Relaxed structures from a DFT study of P on N's site in Si3N4 (P63/m)

They can include metastable forms and reference structures, such as a clean host or a free molecule. Learned potentials proposed many of the starting structures, and made any amorphous part.

A periodic cell (N95PSi72), relaxed in r2SCAN:
168
Lattice="0 13.1731 0 11.4083 6.5866 0 -3.8028 6.5866 -11.6244" pbc="T T T"
P -2.884 7.96 -10.897
N 1.013 10.983 -10.898
N 3.814 10.983 -10.9
Si -2.227 11.664 -10.894
Si 5.406 11.675 -10.899
Si 2.42 12.002 -10.903
N -2.385 13.389 -10.897
N 5.201 13.403 -10.898
N 1.343 15.103 -10.903
Si -0.217 15.838 -10.901
Si 7.077 16.05 -10.896
N 0.034 17.537 -10.896
N -2.752 17.608 -10.898
N 4.828 17.57 -10.893
N 7.553 17.674 -10.891
Si 1.609 18.235 -10.896
Si -1.32 18.602 -10.896
Si 6.167 18.69 -10.887
N 1.439 19.962 -10.894
N 5.191 21.755 -10.89
Si 3.603 22.442 -10.892
N 2.389 12.949 -9.454
Si 2.178 14.667 -9.457
N 3.748 15.362 -9.452
N 0.022 8.774 -9.418
N 2.799 8.76 -9.442
Si 0.202 10.491 -9.445
N -1.397 11.176 -9.449
N 6.246 11.218 -9.449
Si -2.422 14.336 -9.444
Si 5.129 14.337 -9.428
N -1.021 15.351 -9.443
N 6.405 15.5 -9.372
Si 4.008 17.07 -9.43
N 2.434 17.788 -9.44
N -1.225 19.485 -9.38
N 6.158 19.59 -9.421
Si 1.407 20.901 -9.437
Si 6.019 21.316 -9.43
N 7.615 21.975 -9.444
Si 7.838 23.695 -9.446
Si -1.524 8.027 -9.299
Si 3.596 9.262 -7.986
N 1.01 10.992 -7.994
N 3.808 10.975 -7.999
Si -2.217 11.651 -7.989
Si 5.401 11.653 -7.996
Si 2.42 12.004 -8.002
N -2.396 13.376 -7.998
N 5.211 13.377 -7.989
N 1.363 15.104 -8.001
Si -0.206 15.821 -7.987
Si 7.376 15.856 -7.976
N 4.804 17.6 -7.981
N 7.6 17.572 -7.988
Si 1.609 18.229 -7.981
Si 6.211 18.61 -7.985
N 1.436 19.955 -7.98
N 5.186 21.752 -7.977
N 8.641 24.171 -7.982
Si -1.332 5.384 -7.949
N -2.447 8.526 -7.917
N 0.037 17.52 -7.944
N 2.402 12.952 -6.554
Si 2.216 14.674 -6.561
N -1.384 6.361 -6.51
Si 1.387 7.731 -6.531
Si -1.595 8.083 -6.485
N -0.003 8.766 -6.527
N 2.786 8.757 -6.536
Si 0.206 10.486 -6.54
Si 7.822 10.497 -6.537
N -1.376 11.197 -6.54
N 6.238 11.205 -6.544
Si 5.188 14.325 -6.533
N -1.023 15.334 -6.54
N 3.804 15.361 -6.548
N 6.582 15.351 -6.517
Si 4.014 17.079 -6.53
N 2.433 17.779 -6.524
N 6.195 19.554 -6.531
Si 8.985 20.906 -6.539
Si 6.018 21.28 -6.531
N 7.609 21.952 -6.535
N 0.005 4.376 -5.065
Si 1.594 5.055 -5.077
Si -1.373 5.418 -5.061
N 1.411 6.78 -5.079
N 5.181 8.547 -5.08
Si 3.597 9.25 -5.085
N 1.02 10.986 -5.092
N 3.81 10.963 -5.103
N 8.63 10.989 -5.082
Si 5.4 11.646 -5.09
Si 2.429 11.999 -5.108
N 5.22 13.37 -5.085
N 1.372 15.123 -5.122
Si -0.209 15.835 -5.094
Si 7.395 15.842 -5.071
N 4.824 17.575 -5.079
N 7.609 17.557 -5.082
Si 9.199 18.235 -5.085
Si 6.226 18.596 -5.083
N 9.011 19.957 -5.088
N 8.977 15.132 -5.049
N 2.418 12.944 -3.66
Si 2.21 14.666 -3.687
N -1.022 2.17 -3.648
N 2.429 4.608 -3.623
N 6.2 6.369 -3.632
Si 1.381 7.732 -3.63
Si 6.017 8.092 -3.632
N 2.783 8.746 -3.639
N 0.004 8.776 -3.626
N 7.605 8.777 -3.627
Si 0.214 10.495 -3.635
Si 7.818 10.494 -3.634
N 6.237 11.194 -3.642
N 10.002 12.963 -3.615
Si 5.19 14.319 -3.633
Si 9.822 14.688 -3.61
N 6.584 15.35 -3.621
N 3.8 15.354 -3.643
Si 4.011 17.073 -3.631
N 10.039 17.791 -3.631
Si 8.987 20.911 -3.638
N 1.355 15.107 -2.255
Si -0.228 2.679 -2.191
N -0.003 4.394 -2.168
Si 1.588 5.06 -2.174
Si 6.221 5.42 -2.182
N 1.411 6.786 -2.172
N 5.168 8.518 -2.185
Si 3.599 9.233 -2.19
N 3.839 10.933 -2.225
N 1.034 10.998 -2.189
N 8.608 11.014 -2.181
Si 5.411 11.643 -2.186
Si 2.47 11.969 -2.219
Si 10.019 12.02 -2.165
N 5.241 13.369 -2.184
N 8.987 15.165 -2.172
Si 7.397 15.851 -2.174
N 4.814 17.579 -2.177
N 7.609 17.564 -2.178
Si 9.202 18.24 -2.178
N 9.011 19.964 -2.182
Si 2.28 14.612 -0.873
N 10.208 8.911 -0.795
N 2.577 12.897 -0.789
N 3.825 15.361 -0.752
Si 4.005 3.905 -0.726
N 2.405 4.588 -0.714
N 6.191 6.363 -0.729
Si 1.381 7.748 -0.727
Si 8.93 7.75 -0.743
Si 5.981 8.081 -0.726
N 0.01 8.801 -0.721
N 2.782 8.763 -0.735
N 7.551 8.778 -0.722
Si 0.233 10.521 -0.724
Si 7.811 10.485 -0.733
N 6.238 11.202 -0.727
N 9.961 13.001 -0.729
Si 5.209 14.314 -0.727
Si 9.822 14.727 -0.722
N 6.601 15.348 -0.719
N 10.049 17.805 -0.725

A periodic cell (N95PSi72, charge +2), relaxed in r2SCAN:
168
Lattice="0 13.1731 0 11.4083 6.5866 0 -3.8028 6.5866 -11.6244" pbc="T T T"
P -3.087 7.676 -10.913
N 1.002 10.997 -10.901
N 3.799 10.975 -10.901
Si 5.398 11.626 -10.901
Si -2.213 11.67 -10.899
Si 2.416 12.006 -10.904
N -2.402 13.389 -10.902
N 5.199 13.36 -10.895
N 1.385 15.12 -10.906
Si -0.193 15.822 -10.904
Si 6.552 16.355 -10.884
N 5.012 17.414 -10.897
N 0.061 17.528 -10.899
N -2.736 17.584 -10.906
N 7.557 17.686 -10.894
Si 1.625 18.248 -10.899
Si -1.302 18.56 -10.911
Si 6.245 18.808 -10.894
N 1.413 19.965 -10.898
N 5.18 21.771 -10.895
Si 3.578 22.438 -10.897
N -0.026 8.785 -9.455
N -1.411 11.17 -9.456
N 6.246 11.201 -9.452
N 2.396 12.953 -9.454
Si 2.192 14.665 -9.452
N -1.006 15.343 -9.452
N 3.788 15.351 -9.451
N 2.484 17.818 -9.457
Si 7.841 23.685 -9.454
N 2.772 8.765 -9.443
Si 0.196 10.504 -9.449
Si -2.416 14.34 -9.446
Si 5.134 14.277 -9.429
N 6.496 15.423 -9.445
Si 4.011 17.048 -9.391
N -1.306 19.521 -9.445
N 6.131 19.62 -9.416
Si 1.376 20.914 -9.446
Si 6.007 21.357 -9.428
N 7.617 21.972 -9.449
Si -1.584 8.077 -9.335
Si -1.355 5.405 -7.97
Si 3.581 9.267 -7.987
N 1.004 10.996 -8.002
N 3.802 10.98 -8.001
Si 5.402 11.633 -7.992
Si -2.218 11.661 -7.993
Si 2.416 12.007 -8
N -2.395 13.382 -8.001
N 5.23 13.365 -7.986
N 1.378 15.133 -8.006
Si -0.202 15.838 -7.996
Si 7.386 15.875 -7.976
N 0.032 17.553 -7.995
N 4.834 17.575 -7.98
N 7.591 17.584 -8.016
Si 1.617 18.251 -7.989
Si 6.212 18.63 -7.977
N 1.41 19.969 -7.994
N 5.178 21.769 -7.975
N 8.639 24.176 -7.996
N -2.457 8.542 -7.935
N 2.398 12.958 -6.555
Si 2.215 14.679 -6.559
N -1.395 6.376 -6.534
Si 1.381 7.743 -6.535
Si -1.595 8.099 -6.496
N -0.008 8.778 -6.543
N 2.782 8.762 -6.536
Si 0.202 10.496 -6.544
Si 7.824 10.499 -6.544
N -1.384 11.2 -6.549
N 6.241 11.201 -6.542
Si 5.188 14.324 -6.532
N -1.016 15.351 -6.546
N 3.805 15.361 -6.55
N 6.577 15.361 -6.538
Si 4.016 17.076 -6.521
N 2.439 17.794 -6.537
N 6.185 19.565 -6.531
Si 8.992 20.916 -6.543
Si 6.016 21.294 -6.532
N 7.613 21.956 -6.543
N 0.008 4.39 -5.079
Si 1.597 5.07 -5.084
Si -1.374 5.427 -5.081
N 1.41 6.792 -5.085
N 5.184 8.558 -5.079
Si 3.598 9.257 -5.086
N 1.019 10.993 -5.099
N 3.813 10.972 -5.093
N 8.636 10.991 -5.092
Si 5.405 11.649 -5.089
Si 2.428 12.004 -5.108
N 5.222 13.374 -5.086
N 1.371 15.133 -5.119
N 8.972 15.141 -5.064
Si -0.208 15.848 -5.094
Si 7.39 15.852 -5.08
N 4.822 17.581 -5.078
N 7.606 17.567 -5.093
Si 9.198 18.24 -5.09
Si 6.223 18.604 -5.082
N 9.024 19.966 -5.091
N 2.414 12.952 -3.655
Si 2.215 14.674 -3.689
N -1.019 2.186 -3.631
N 2.423 4.613 -3.627
N 6.197 6.375 -3.631
Si 1.385 7.741 -3.634
Si 6.022 8.098 -3.636
N 0.004 8.781 -3.632
N 2.792 8.754 -3.632
N 7.614 8.775 -3.628
Si 0.215 10.497 -3.644
Si 7.827 10.488 -3.65
N 6.253 11.206 -3.635
N 9.995 12.973 -3.631
Si 5.186 14.326 -3.636
Si 9.818 14.703 -3.623
N 3.798 15.362 -3.637
N 6.579 15.355 -3.631
Si 4.008 17.08 -3.631
N 10.038 17.785 -3.64
Si 8.996 20.913 -3.642
Si -0.201 2.696 -2.193
N -0.008 4.405 -2.152
Si 1.59 5.073 -2.18
Si 6.217 5.422 -2.184
N 1.408 6.792 -2.175
N 5.192 8.543 -2.18
Si 3.61 9.241 -2.187
N 1.035 11 -2.193
N 3.845 10.953 -2.191
N 8.647 10.979 -2.187
Si 5.425 11.658 -2.185
Si 2.46 11.976 -2.223
Si 10.022 12.038 -2.186
N 5.222 13.378 -2.181
N 1.356 15.115 -2.248
N 8.977 15.18 -2.186
Si 7.382 15.856 -2.181
N 4.807 17.582 -2.174
N 7.604 17.567 -2.18
Si 9.204 18.221 -2.187
N 9.041 19.955 -2.186
Si 2.232 14.629 -0.854
Si 7.818 10.463 -0.777
N 2.531 12.911 -0.76
Si 3.999 3.91 -0.726
N 2.394 4.582 -0.716
N 6.202 6.367 -0.73
Si 8.948 7.684 -0.736
Si 1.387 7.753 -0.733
Si 6.005 8.08 -0.733
N 0.011 8.799 -0.728
N 2.799 8.754 -0.732
N 7.606 8.763 -0.724
N 10.343 8.814 -0.695
Si 0.236 10.512 -0.733
N 6.29 11.229 -0.714
N 9.937 13.03 -0.748
Si 5.181 14.323 -0.728
Si 9.811 14.767 -0.736
N 3.779 15.364 -0.725
N 6.575 15.352 -0.725
N 10.049 17.787 -0.729

A periodic cell (N95PSi72, charge -2), relaxed in r2SCAN:
168
Lattice="0 13.1731 0 11.4083 6.5866 0 -3.8028 6.5866 -11.6244" pbc="T T T"
P -2.997 8.027 -10.904
N 3.764 10.908 -10.898
N 0.989 10.981 -10.9
Si -2.329 11.582 -10.896
Si 5.36 11.586 -10.901
Si 2.416 11.99 -10.906
N 5.108 13.25 -10.905
N -2.418 13.344 -10.899
N 1.344 15.112 -10.914
Si -0.213 15.842 -10.915
Si 6.705 15.93 -10.901
N 0.006 17.548 -10.907
N -2.766 17.604 -10.901
N 4.775 17.633 -10.9
N 7.464 17.581 -10.894
Si 1.586 18.238 -10.903
Si -1.353 18.625 -10.903
Si 6.169 18.675 -10.89
N 1.401 19.964 -10.898
N 5.176 21.728 -10.883
Si 3.57 22.384 -10.884
Si 5.238 14.462 -9.635
Si 0.172 10.492 -9.45
N 6.222 11.158 -9.451
N 2.363 12.946 -9.466
Si -2.424 14.316 -9.456
Si 2.207 14.673 -9.477
N -1.026 15.34 -9.47
N 3.749 15.386 -9.454
N 2.777 8.725 -9.425
N -0.017 8.775 -9.423
N -1.43 11.168 -9.449
Si 3.994 17.081 -9.436
N 2.415 17.805 -9.445
N -1.254 19.502 -9.386
N 6.174 19.59 -9.421
Si 1.36 20.897 -9.435
Si 6.019 21.308 -9.426
N 7.618 21.963 -9.447
Si 7.824 23.686 -9.45
Si -1.593 8.046 -9.322
N 6.457 15.563 -9.144
N 5.233 13.412 -8.054
Si -1.34 5.395 -7.961
Si 3.596 9.266 -7.99
N 1 10.992 -8.002
N 3.803 10.979 -8.009
Si -2.209 11.67 -7.976
Si 5.393 11.708 -8.024
Si 2.417 12.008 -8.019
N -2.38 13.391 -7.993
N 1.369 15.107 -8.024
Si -0.202 15.816 -8.024
N 0.024 17.52 -7.967
N 4.786 17.647 -7.985
Si 1.597 18.231 -7.985
Si 6.216 18.619 -7.98
N 1.41 19.956 -7.973
N 5.181 21.744 -7.974
N 8.632 24.181 -7.992
N -2.415 8.552 -7.878
Si 7.424 15.897 -7.859
N 7.619 17.616 -7.903
N 6.229 11.215 -6.562
N 2.398 12.956 -6.568
Si 5.221 14.333 -6.598
Si 2.242 14.684 -6.595
N -1.019 15.34 -6.584
N 3.825 15.372 -6.568
N -1.381 6.366 -6.513
Si 1.393 7.737 -6.528
Si -1.574 8.09 -6.469
N 0.014 8.777 -6.508
N 2.794 8.757 -6.536
Si 0.209 10.496 -6.537
Si 7.81 10.513 -6.546
N -1.363 11.219 -6.524
Si 4.023 17.088 -6.542
N 2.434 17.786 -6.531
N 6.196 19.568 -6.522
Si 8.985 20.92 -6.533
Si 6.019 21.288 -6.527
N 7.608 21.967 -6.539
N 6.607 15.363 -6.431
N 1.399 15.138 -5.159
Si -0.19 15.838 -5.159
N 0.013 4.384 -5.106
Si 1.599 5.063 -5.085
Si -1.37 5.422 -5.068
N 1.417 6.789 -5.076
N 5.188 8.56 -5.074
Si 3.606 9.259 -5.088
N 1.023 10.994 -5.089
N 3.811 10.971 -5.114
N 8.622 11.009 -5.091
Si 5.398 11.664 -5.111
Si 2.431 12.007 -5.119
N 5.221 13.384 -5.112
N 4.83 17.591 -5.085
Si 9.204 18.261 -5.067
Si 6.236 18.607 -5.077
N 9.009 19.979 -5.077
N 9 15.151 -5.031
Si 7.412 15.853 -5.017
N 7.619 17.57 -5.044
N 6.226 11.202 -3.657
N 2.421 12.95 -3.674
Si 5.199 14.322 -3.655
Si 2.234 14.676 -3.718
N -0.999 15.357 -3.746
N 3.82 15.364 -3.672
N 2.443 4.622 -3.636
N 6.194 6.378 -3.625
Si 1.387 7.745 -3.629
Si 6.034 8.104 -3.624
N 0.01 8.789 -3.613
N 2.788 8.756 -3.645
N 7.618 8.791 -3.63
Si 0.207 10.512 -3.629
Si 7.815 10.507 -3.638
N 10.007 12.976 -3.627
Si 9.829 14.697 -3.596
N 6.595 15.348 -3.586
Si 4.021 17.08 -3.638
N 10.039 17.811 -3.618
Si 9.015 20.923 -3.588
Si -0.18 2.719 -2.318
N 0.015 4.439 -2.257
N 1.388 15.134 -2.308
Si 1.596 5.077 -2.188
Si 6.221 5.427 -2.171
N 1.433 6.802 -2.177
N 5.169 8.523 -2.185
Si 3.6 9.232 -2.191
N 3.824 10.935 -2.23
N 1.029 11.006 -2.185
N 8.585 11.06 -2.192
Si 5.397 11.647 -2.2
Si 2.462 11.983 -2.223
Si 10.02 12.025 -2.174
N 5.21 13.37 -2.203
N 8.987 15.16 -2.159
N 4.806 17.582 -2.174
N 7.607 17.569 -2.16
Si 9.197 18.298 -2.155
N 9.029 6.829 -2.131
Si 7.399 15.855 -2.146
N 10.26 8.975 -1.033
Si 2.211 14.632 -0.863
N 2.549 12.915 -0.797
N 3.787 15.361 -0.756
Si 3.978 3.904 -0.725
N 2.374 4.578 -0.717
N 6.164 6.361 -0.723
Si 1.382 7.73 -0.716
Si 6.008 8.088 -0.728
N 0.014 8.789 -0.714
N 2.778 8.756 -0.738
N 7.551 8.801 -0.734
Si 0.219 10.512 -0.726
Si 7.794 10.496 -0.742
N 6.215 11.219 -0.738
N 9.978 13.001 -0.735
Si 5.163 14.31 -0.739
Si 9.824 14.72 -0.714
N 6.58 15.311 -0.718
N 10.026 17.747 -0.728
Si 9.038 7.876 -0.549

A periodic cell (N95PSi72, charge -4), relaxed in r2SCAN:
168
Lattice="0 13.1731 0 11.4083 6.5866 0 -3.8028 6.5866 -11.6244" pbc="T T T"
Si 1.646 18.221 -10.957
N 1.016 10.99 -10.902
N 3.787 10.951 -10.89
Si -2.207 11.66 -10.901
Si 5.358 11.682 -10.877
Si 2.415 12.01 -10.899
N -2.392 13.397 -10.904
N 1.315 15.094 -10.897
Si -0.223 15.867 -10.904
N 7.64 17.537 -10.881
N -2.745 17.559 -10.909
N 0.029 17.559 -10.894
N 4.821 17.615 -10.886
Si -1.342 18.638 -10.921
Si 6.253 18.559 -10.902
N 1.418 19.961 -10.91
N 5.174 21.718 -10.889
Si 3.576 22.412 -10.895
N 4.994 13.361 -10.807
Si 7.628 15.756 -10.532
Si -1.768 8.217 -9.739
N -1.408 6.418 -9.478
Si 2.17 14.692 -9.454
Si 4.009 17.101 -9.466
N 2.425 17.808 -9.451
Si 1.301 20.929 -9.471
Si 7.822 23.695 -9.464
N 2.759 8.748 -9.444
N -0.05 8.815 -9.447
Si 0.202 10.495 -9.449
N 6.224 11.206 -9.442
N -1.349 11.273 -9.437
N 2.345 12.962 -9.438
Si -2.427 14.34 -9.447
Si 5.112 14.357 -9.406
N -1.037 15.368 -9.445
N 3.732 15.395 -9.415
N 6.225 19.551 -9.449
Si 6.018 21.27 -9.447
N 7.6 21.97 -9.444
N 6.407 15.47 -9.266
Si -1.388 5.492 -8.036
Si 3.579 9.255 -8.008
N 1.017 10.996 -7.984
N 3.795 10.975 -8.002
N 8.62 11.025 -8.007
Si -2.213 11.667 -7.989
Si 5.383 11.669 -7.996
Si 2.41 12.019 -7.995
N -2.4 13.399 -7.985
N 5.174 13.382 -7.952
N 1.346 15.146 -7.992
Si -0.225 15.877 -8
N -0.014 17.588 -8.003
N 4.795 17.636 -7.992
N 7.611 17.578 -7.951
Si 1.581 18.26 -8.018
Si 6.226 18.604 -7.996
N 1.391 19.984 -8
N 5.171 21.724 -7.995
N -2.444 8.533 -7.934
Si 7.412 15.836 -7.935
Si 1.371 7.752 -6.55
Si -1.599 8.111 -6.55
Si 7.815 10.525 -6.559
Si 4.008 17.108 -6.553
N 2.42 17.809 -6.554
N -1.382 6.389 -6.545
N 0.001 8.796 -6.516
N 2.788 8.76 -6.544
Si 0.204 10.505 -6.538
N -1.367 11.237 -6.529
N 6.218 11.207 -6.548
N 2.387 12.979 -6.549
Si 5.187 14.35 -6.519
Si 2.211 14.708 -6.55
N -1.023 15.372 -6.547
N 3.801 15.389 -6.548
N 6.578 15.368 -6.47
N 6.203 19.567 -6.539
Si 8.989 20.935 -6.53
Si 6.016 21.289 -6.54
N 7.604 21.977 -6.544
N 0.01 4.398 -5.104
Si 1.595 5.079 -5.094
Si -1.364 5.447 -5.105
N 1.414 6.805 -5.093
N 5.183 8.563 -5.084
Si 3.596 9.269 -5.095
N 1.015 11.018 -5.087
N 3.787 10.987 -5.117
N 8.622 11.037 -5.12
Si 5.379 11.661 -5.094
Si 2.415 12.043 -5.09
N 5.209 13.383 -5.08
N 1.391 15.153 -5.103
N 8.996 15.164 -5.065
Si -0.193 15.851 -5.092
Si 7.41 15.856 -5.053
N 4.822 17.604 -5.098
N 7.613 17.579 -5.067
Si 9.2 18.269 -5.074
Si 6.23 18.616 -5.086
N 9.014 19.992 -5.076
N 2.453 4.65 -3.651
Si 7.811 10.555 -3.661
N 6.205 11.181 -3.672
N 10.047 13.008 -3.669
N -0.991 15.362 -3.67
N 3.818 15.372 -3.67
N 6.206 6.392 -3.637
Si 1.387 7.752 -3.638
Si 6.037 8.122 -3.621
N 0.017 8.806 -3.625
N 2.79 8.765 -3.649
N 7.621 8.823 -3.629
Si 0.217 10.523 -3.626
N 2.402 12.984 -3.644
Si 5.191 14.322 -3.619
Si 2.202 14.73 -3.604
Si 9.834 14.716 -3.633
N 6.597 15.35 -3.612
Si 4.021 17.084 -3.643
N 10.034 17.794 -3.628
Si 9.012 20.952 -3.597
N 8.547 11.204 -2.277
N 0.014 4.462 -2.234
Si 1.605 5.073 -2.187
Si 6.223 5.431 -2.18
N 1.436 6.812 -2.185
N 5.165 8.514 -2.182
Si 3.608 9.251 -2.191
N 3.844 10.944 -2.238
N 1.031 11.02 -2.182
Si 5.457 11.618 -2.155
Si 2.484 12.006 -2.201
Si 10.03 12.063 -2.211
N 5.258 13.352 -2.196
N 8.994 15.141 -2.172
N 1.392 15.256 -2.201
Si 7.402 15.839 -2.159
N 4.824 17.591 -2.2
N 7.606 17.557 -2.176
Si 9.19 18.26 -2.171
N 8.994 19.956 -2.193
Si -0.268 2.743 -2.136
N 9.791 9.314 -1.068
Si 8.149 10.279 -0.804
N 2.615 12.909 -0.788
N 3.827 15.369 -0.825
Si 4.019 3.877 -0.741
N 2.45 4.642 -0.728
N 6.142 6.349 -0.728
Si 1.381 7.759 -0.733
Si 9.149 7.756 -0.691
Si 6.001 8.081 -0.711
N 7.56 8.671 -0.68
N -0.001 8.802 -0.73
N 2.779 8.777 -0.74
Si 0.212 10.529 -0.725
N 6.299 11.135 -0.743
N 10.036 12.972 -0.721
Si 5.155 14.317 -0.747
Si 9.825 14.687 -0.715
N 6.599 15.322 -0.724
N 10.009 17.784 -0.708
Si 2.12 14.617 -0.593
P -0.014 0.775 -0.048

A periodic cell (N95PSi72, charge -3, atomic moments summing to 0.5 μB), relaxed in r2SCAN:
168
Lattice="0 13.1731 0 11.4083 6.5866 0 -3.8028 6.5866 -11.6244" pbc="T T T"
P -3.428 7.054 -11.088
N 1.022 10.996 -10.898
N 3.818 10.983 -10.896
Si -2.227 11.626 -10.884
Si 5.411 11.702 -10.904
Si 2.424 12.01 -10.895
N -2.402 13.379 -10.895
N 5.083 13.416 -10.89
N 1.348 15.113 -10.896
Si -0.224 15.853 -10.895
N -2.686 17.45 -10.894
N 0.017 17.542 -10.892
N 4.782 17.628 -10.897
N 7.591 17.584 -10.899
Si 1.585 18.248 -10.9
Si -1.363 18.648 -10.896
Si 6.219 18.597 -10.903
N 1.441 19.972 -10.9
N 5.175 21.728 -10.899
Si 3.584 22.436 -10.898
Si 7.516 15.77 -10.811
Si -1.784 8.133 -9.739
N 6.246 11.214 -9.455
Si 7.842 23.67 -9.454
N -0.038 8.8 -9.435
N 2.769 8.763 -9.447
Si 0.199 10.48 -9.444
N -1.344 11.277 -9.426
N 2.379 12.961 -9.438
Si -2.425 14.324 -9.443
Si 5.152 14.381 -9.438
Si 2.183 14.683 -9.441
N -1.015 15.332 -9.43
N 3.749 15.388 -9.434
N 6.427 15.519 -9.379
Si 4.008 17.096 -9.443
N 2.422 17.795 -9.442
N -1.2 19.543 -9.411
N 6.185 19.558 -9.443
Si 1.311 20.928 -9.448
Si 6.01 21.277 -9.447
N 7.599 21.954 -9.431
Si -1.332 5.441 -8.013
N -2.47 8.503 -8.021
Si 3.58 9.26 -8.003
N 1.023 10.996 -7.983
N 3.809 10.979 -7.996
Si -2.206 11.666 -7.987
Si 5.4 11.668 -8.009
Si 2.419 12.014 -7.99
N -2.405 13.392 -7.975
N 5.205 13.391 -7.997
N 1.366 15.116 -7.974
Si -0.207 15.835 -7.978
Si 7.399 15.854 -8.012
N 0.022 17.534 -7.953
N 4.8 17.621 -7.981
N 7.614 17.584 -7.969
Si 1.595 18.242 -7.992
Si 6.226 18.607 -7.993
N 1.433 19.966 -7.984
N 5.172 21.734 -7.991
N 8.644 24.18 -7.998
Si -1.609 8.092 -6.603
Si 7.827 10.516 -6.553
N 6.237 11.216 -6.553
N -1.385 6.37 -6.54
Si 1.374 7.743 -6.546
N -0.008 8.78 -6.538
N 2.783 8.766 -6.536
Si 0.21 10.492 -6.54
N -1.366 11.219 -6.528
N 2.4 12.967 -6.536
Si 5.197 14.343 -6.545
Si 2.214 14.691 -6.521
N -1.017 15.344 -6.521
N 3.804 15.373 -6.537
N 6.582 15.373 -6.528
Si 4.015 17.093 -6.535
N 2.431 17.79 -6.53
N 6.199 19.561 -6.534
Si 8.984 20.924 -6.526
Si 6.016 21.285 -6.542
N 7.605 21.97 -6.534
N 0.007 4.389 -5.076
Si 1.595 5.066 -5.081
Si -1.37 5.436 -5.093
N 1.408 6.792 -5.088
N 5.182 8.559 -5.085
Si 3.595 9.263 -5.089
N 1.022 10.997 -5.083
N 3.808 10.979 -5.104
N 8.63 11.005 -5.094
Si 5.399 11.66 -5.098
Si 2.425 12.02 -5.087
N 5.223 13.385 -5.094
N 1.381 15.131 -5.064
N 8.987 15.14 -5.106
Si -0.199 15.844 -5.068
Si 7.407 15.85 -5.094
N 4.824 17.589 -5.08
N 7.615 17.571 -5.079
Si 9.204 18.25 -5.078
Si 6.229 18.605 -5.085
N 9.015 19.975 -5.071
N 6.236 11.197 -3.655
Si 9.818 14.695 -3.653
N -1.011 2.189 -3.624
N 2.435 4.624 -3.629
N 6.205 6.38 -3.634
Si 1.374 7.74 -3.635
Si 6.024 8.103 -3.633
N 2.784 8.747 -3.644
N 0.002 8.793 -3.636
N 7.613 8.786 -3.632
Si 0.219 10.511 -3.622
Si 7.821 10.507 -3.642
N 2.417 12.957 -3.638
N 10.005 12.972 -3.641
Si 5.192 14.332 -3.635
Si 2.203 14.687 -3.575
N 3.804 15.365 -3.64
N 6.592 15.361 -3.639
Si 4.015 17.08 -3.626
N 10.041 17.805 -3.623
Si 9.005 20.927 -3.614
N 0.008 4.41 -2.198
Si 1.597 5.069 -2.169
Si 6.219 5.428 -2.176
N 1.408 6.798 -2.182
N 5.176 8.52 -2.185
Si 3.603 9.23 -2.19
N 3.842 10.924 -2.246
N 1.039 11.005 -2.175
N 8.602 11.039 -2.197
Si 5.409 11.648 -2.189
Si 2.487 11.989 -2.19
Si 10.03 12.024 -2.182
N 5.261 13.373 -2.201
N 8.982 15.147 -2.196
Si 7.395 15.85 -2.179
N 4.821 17.586 -2.179
N 7.608 17.57 -2.182
Si 9.2 18.253 -2.165
N 9.021 19.98 -2.16
Si -0.215 2.685 -2.134
N 1.361 15.122 -2.137
N 10.236 8.975 -0.751
N 2.691 12.898 -0.794
N 3.799 15.365 -0.773
Si 4.004 3.883 -0.721
N 2.439 4.643 -0.721
N 6.187 6.372 -0.727
Si 1.377 7.738 -0.72
Si 8.983 7.806 -0.716
Si 5.998 8.094 -0.719
N 2.79 8.744 -0.737
N -0.003 8.783 -0.738
N 7.564 8.798 -0.733
Si 0.231 10.504 -0.714
Si 7.819 10.505 -0.731
N 6.227 11.203 -0.733
N 9.984 12.977 -0.734
Si 5.155 14.328 -0.735
Si 9.813 14.698 -0.734
N 6.589 15.35 -0.733
N 10.023 17.757 -0.726
Si 2.136 14.588 -0.545
